Relaxed structures: Ga7AlSe8

In Ga7AlSe8, every Se atom was replaced by S or Te. Each began in the structure of Ga7AlSe8, and the atoms and the lattice relaxed within its symmetry.

Ga7AlSe8 (P3m1), relaxed in rVV10 (our DFT code):
{"group": "P3m1", "cell": {"a": 3.839, "c": 32.186}, "sites": [["Al", "1b", "1/3", "2/3", 0.2115], ["Ga", "1a", 0, 0, 0.0392], ["Ga", "1a", 0, 0, 0.4631], ["Ga", "1a", 0, 0, 0.54], ["Ga", "1a", 0, 0, 0.9622], ["Ga", "1b", "1/3", "2/3", 0.2896], ["Ga", "1c", "2/3", "1/3", 0.7119], ["Ga", "1c", "2/3", "1/3", 0.7889], ["Se", "1a", 0, 0, 0.1761], ["Se", "1a", 0, 0, 0.3266], ["Se", "1a", 0, 0, 0.6753], ["Se", "1a", 0, 0, 0.8257], ["Se", "1b", "1/3", "2/3", 0.4264], ["Se", "1b", "1/3", "2/3", 0.5768], ["Se", "1c", "2/3", "1/3", 0.076], ["Se", "1c", "2/3", "1/3", 0.9256]]}

Ga7AlSe8 (P3m1), relaxed in vdW-DF2 (VASP):
{"group": "P3m1", "cell": {"a": 3.947, "c": 33.263}, "sites": [["Al", "1b", "1/3", "2/3", 0.2118], ["Ga", "1a", 0, 0, 0.0392], ["Ga", "1a", 0, 0, 0.4632], ["Ga", "1a", 0, 0, 0.5394], ["Ga", "1a", 0, 0, 0.963], ["Ga", "1b", "1/3", "2/3", 0.2884], ["Ga", "1c", "2/3", "1/3", 0.7124], ["Ga", "1c", "2/3", "1/3", 0.7886], ["Se", "1a", 0, 0, 0.1785], ["Se", "1a", 0, 0, 0.3243], ["Se", "1a", 0, 0, 0.6769], ["Se", "1a", 0, 0, 0.8242], ["Se", "1b", "1/3", "2/3", 0.4277], ["Se", "1b", "1/3", "2/3", 0.575], ["Se", "1c", "2/3", "1/3", 0.0749], ["Se", "1c", "2/3", "1/3", 0.9275]]}

Ga7AlSe8 (P3m1), relaxed in HSE06+D3(BJ) (our DFT code):
{"group": "P3m1", "cell": {"a": 3.724, "c": 31.462}, "sites": [["Al", "1b", "1/3", "2/3", 0.2112], ["Ga", "1a", 0, 0, 0.0392], ["Ga", "1a", 0, 0, 0.463], ["Ga", "1a", 0, 0, 0.5402], ["Ga", "1a", 0, 0, 0.962], ["Ga", "1b", "1/3", "2/3", 0.29], ["Ga", "1c", "2/3", "1/3", 0.7119], ["Ga", "1c", "2/3", "1/3", 0.7892], ["Se", "1a", 0, 0, 0.1753], ["Se", "1a", 0, 0, 0.3271], ["Se", "1a", 0, 0, 0.6752], ["Se", "1a", 0, 0, 0.8261], ["Se", "1b", "1/3", "2/3", 0.4263], ["Se", "1b", "1/3", "2/3", 0.5771], ["Se", "1c", "2/3", "1/3", 0.0761], ["Se", "1c", "2/3", "1/3", 0.9252]]}

Ga7AlS8 (P3m1), relaxed in rVV10 (our DFT code):
{"group": "P3m1", "cell": {"a": 3.646, "c": 31.082}, "sites": [["Al", "1b", "1/3", "2/3", 0.2097], ["Ga", "1a", 0, 0, 0.0407], ["Ga", "1a", 0, 0, 0.4615], ["Ga", "1a", 0, 0, 0.5413], ["Ga", "1a", 0, 0, 0.9609], ["Ga", "1b", "1/3", "2/3", 0.2908], ["Ga", "1c", "2/3", "1/3", 0.7106], ["Ga", "1c", "2/3", "1/3", 0.7904], ["S", "1a", 0, 0, 0.1768], ["S", "1a", 0, 0, 0.3262], ["S", "1a", 0, 0, 0.6757], ["S", "1a", 0, 0, 0.8255], ["S", "1b", "1/3", "2/3", 0.4266], ["S", "1b", "1/3", "2/3", 0.5764], ["S", "1c", "2/3", "1/3", 0.0758], ["S", "1c", "2/3", "1/3", 0.926]]}

Ga7AlS8 (P3m1), relaxed in vdW-DF2 (VASP):
{"group": "P3m1", "cell": {"a": 3.733, "c": 31.909}, "sites": [["Al", "1b", "1/3", "2/3", 0.21], ["Ga", "1a", 0, 0, 0.0409], ["Ga", "1a", 0, 0, 0.4614], ["Ga", "1a", 0, 0, 0.5405], ["Ga", "1a", 0, 0, 0.9618], ["Ga", "1b", "1/3", "2/3", 0.2897], ["Ga", "1c", "2/3", "1/3", 0.7111], ["Ga", "1c", "2/3", "1/3", 0.7902], ["S", "1a", 0, 0, 0.1789], ["S", "1a", 0, 0, 0.3241], ["S", "1a", 0, 0, 0.6771], ["S", "1a", 0, 0, 0.8244], ["S", "1b", "1/3", "2/3", 0.4274], ["S", "1b", "1/3", "2/3", 0.5747], ["S", "1c", "2/3", "1/3", 0.0751], ["S", "1c", "2/3", "1/3", 0.9278]]}

Ga7AlS8 (P3m1), relaxed in HSE06+D3(BJ) (our DFT code):
{"group": "P3m1", "cell": {"a": 3.554, "c": 30.486}, "sites": [["Al", "1b", "1/3", "2/3", 0.2097], ["Ga", "1a", 0, 0, 0.0405], ["Ga", "1a", 0, 0, 0.4616], ["Ga", "1a", 0, 0, 0.5415], ["Ga", "1a", 0, 0, 0.9606], ["Ga", "1b", "1/3", "2/3", 0.2913], ["Ga", "1c", "2/3", "1/3", 0.7106], ["Ga", "1c", "2/3", "1/3", 0.7906], ["S", "1a", 0, 0, 0.1759], ["S", "1a", 0, 0, 0.3267], ["S", "1a", 0, 0, 0.6756], ["S", "1a", 0, 0, 0.8258], ["S", "1b", "1/3", "2/3", 0.4266], ["S", "1b", "1/3", "2/3", 0.5768], ["S", "1c", "2/3", "1/3", 0.0757], ["S", "1c", "2/3", "1/3", 0.9255]]}

Ga7AlTe8 (P3m1), relaxed in rVV10 (our DFT code):
{"group": "P3m1", "cell": {"a": 4.161, "c": 33.791}, "sites": [["Al", "1b", "1/3", "2/3", 0.2136], ["Ga", "1a", 0, 0, 0.0372], ["Ga", "1a", 0, 0, 0.4651], ["Ga", "1a", 0, 0, 0.5384], ["Ga", "1a", 0, 0, 0.9639], ["Ga", "1b", "1/3", "2/3", 0.2879], ["Ga", "1c", "2/3", "1/3", 0.7137], ["Ga", "1c", "2/3", "1/3", 0.787], ["Te", "1a", 0, 0, 0.1762], ["Te", "1a", 0, 0, 0.3261], ["Te", "1a", 0, 0, 0.6759], ["Te", "1a", 0, 0, 0.825], ["Te", "1b", "1/3", "2/3", 0.4272], ["Te", "1b", "1/3", "2/3", 0.5764], ["Te", "1c", "2/3", "1/3", 0.0753], ["Te", "1c", "2/3", "1/3", 0.926]]}

Ga7AlTe8 (P3m1), relaxed in vdW-DF2 (VASP):
{"group": "P3m1", "cell": {"a": 4.288, "c": 35.219}, "sites": [["Al", "1b", "1/3", "2/3", 0.2142], ["Ga", "1a", 0, 0, 0.037], ["Ga", "1a", 0, 0, 0.4654], ["Ga", "1a", 0, 0, 0.5376], ["Ga", "1a", 0, 0, 0.9648], ["Ga", "1b", "1/3", "2/3", 0.2866], ["Ga", "1c", "2/3", "1/3", 0.7144], ["Ga", "1c", "2/3", "1/3", 0.7866], ["Te", "1a", 0, 0, 0.1789], ["Te", "1a", 0, 0, 0.3234], ["Te", "1a", 0, 0, 0.678], ["Te", "1a", 0, 0, 0.8231], ["Te", "1b", "1/3", "2/3", 0.429], ["Te", "1b", "1/3", "2/3", 0.5742], ["Te", "1c", "2/3", "1/3", 0.0735], ["Te", "1c", "2/3", "1/3", 0.9283]]}

Ga7AlTe8 (P3m1), relaxed in HSE06+D3(BJ) (our DFT code):
{"group": "P3m1", "cell": {"a": 4.027, "c": 32.862}, "sites": [["Al", "1b", "1/3", "2/3", 0.2134], ["Ga", "1a", 0, 0, 0.0373], ["Ga", "1a", 0, 0, 0.465], ["Ga", "1a", 0, 0, 0.5387], ["Ga", "1a", 0, 0, 0.9636], ["Ga", "1b", "1/3", "2/3", 0.2883], ["Ga", "1c", "2/3", "1/3", 0.7136], ["Ga", "1c", "2/3", "1/3", 0.7872], ["Te", "1a", 0, 0, 0.1752], ["Te", "1a", 0, 0, 0.3269], ["Te", "1a", 0, 0, 0.6754], ["Te", "1a", 0, 0, 0.8256], ["Te", "1b", "1/3", "2/3", 0.4268], ["Te", "1b", "1/3", "2/3", 0.577], ["Te", "1c", "2/3", "1/3", 0.0756], ["Te", "1c", "2/3", "1/3", 0.9254]]}

Ga7AlTe8 (P3m1), held on the lattice of Ga7AlSe8, relaxed in r2SCAN+D3(BJ) (our DFT code):
{"group": "P3m1", "cell": {"a": 3.753, "c": 32.257}, "sites": [["Al", "1b", "1/3", "2/3", 0.2138], ["Ga", "1a", 0, 0, 0.0367], ["Ga", "1a", 0, 0, 0.4652], ["Ga", "1a", 0, 0, 0.538], ["Ga", "1a", 0, 0, 0.964], ["Ga", "1b", "1/3", "2/3", 0.2882], ["Ga", "1c", "2/3", "1/3", 0.7143], ["Ga", "1c", "2/3", "1/3", 0.7871], ["Te", "1a", 0, 0, 0.1715], ["Te", "1a", 0, 0, 0.3305], ["Te", "1a", 0, 0, 0.6724], ["Te", "1a", 0, 0, 0.8292], ["Te", "1b", "1/3", "2/3", 0.4232], ["Te", "1b", "1/3", "2/3", 0.5801], ["Te", "1c", "2/3", "1/3", 0.0788], ["Te", "1c", "2/3", "1/3", 0.9219]]}

Ga7AlTe8 (P3m1), held on the lattice of Ga7AlSe8, relaxed in rVV10 (our DFT code):
{"group": "P3m1", "cell": {"a": 3.84, "c": 32.171}, "sites": [["Al", "1b", "1/3", "2/3", 0.2132], ["Ga", "1a", 0, 0, 0.0376], ["Ga", "1a", 0, 0, 0.4645], ["Ga", "1a", 0, 0, 0.5386], ["Ga", "1a", 0, 0, 0.9635], ["Ga", "1b", "1/3", "2/3", 0.2883], ["Ga", "1c", "2/3", "1/3", 0.7135], ["Ga", "1c", "2/3", "1/3", 0.7876], ["Te", "1a", 0, 0, 0.171], ["Te", "1a", 0, 0, 0.3312], ["Te", "1a", 0, 0, 0.6712], ["Te", "1a", 0, 0, 0.8302], ["Te", "1b", "1/3", "2/3", 0.422], ["Te", "1b", "1/3", "2/3", 0.5813], ["Te", "1c", "2/3", "1/3", 0.0803], ["Te", "1c", "2/3", "1/3", 0.9209]]}

Ga7AlTe8 (P3m1), held on the lattice of Ga7AlSe8, relaxed in vdW-DF2 (VASP):
{"group": "P3m1", "cell": {"a": 3.948, "c": 33.249}, "sites": [["Al", "1b", "1/3", "2/3", 0.2135], ["Ga", "1a", 0, 0, 0.0376], ["Ga", "1a", 0, 0, 0.4645], ["Ga", "1a", 0, 0, 0.5379], ["Ga", "1a", 0, 0, 0.9643], ["Ga", "1b", "1/3", "2/3", 0.2874], ["Ga", "1c", "2/3", "1/3", 0.714], ["Ga", "1c", "2/3", "1/3", 0.7873], ["Te", "1a", 0, 0, 0.1733], ["Te", "1a", 0, 0, 0.329], ["Te", "1a", 0, 0, 0.6729], ["Te", "1a", 0, 0, 0.8287], ["Te", "1b", "1/3", "2/3", 0.4232], ["Te", "1b", "1/3", "2/3", 0.5793], ["Te", "1c", "2/3", "1/3", 0.079], ["Te", "1c", "2/3", "1/3", 0.923]]}

Ga7AlTe8 (P3m1), held on the lattice of Ga7AlSe8, relaxed in HSE06+D3(BJ) (our DFT code):
{"group": "P3m1", "cell": {"a": 3.724, "c": 31.464}, "sites": [["Al", "1b", "1/3", "2/3", 0.213], ["Ga", "1a", 0, 0, 0.0376], ["Ga", "1a", 0, 0, 0.4646], ["Ga", "1a", 0, 0, 0.5387], ["Ga", "1a", 0, 0, 0.9634], ["Ga", "1b", "1/3", "2/3", 0.2886], ["Ga", "1c", "2/3", "1/3", 0.7135], ["Ga", "1c", "2/3", "1/3", 0.7877], ["Te", "1a", 0, 0, 0.1699], ["Te", "1a", 0, 0, 0.3319], ["Te", "1a", 0, 0, 0.6707], ["Te", "1a", 0, 0, 0.8308], ["Te", "1b", "1/3", "2/3", 0.4215], ["Te", "1b", "1/3", "2/3", 0.5819], ["Te", "1c", "2/3", "1/3", 0.0807], ["Te", "1c", "2/3", "1/3", 0.9204]]}
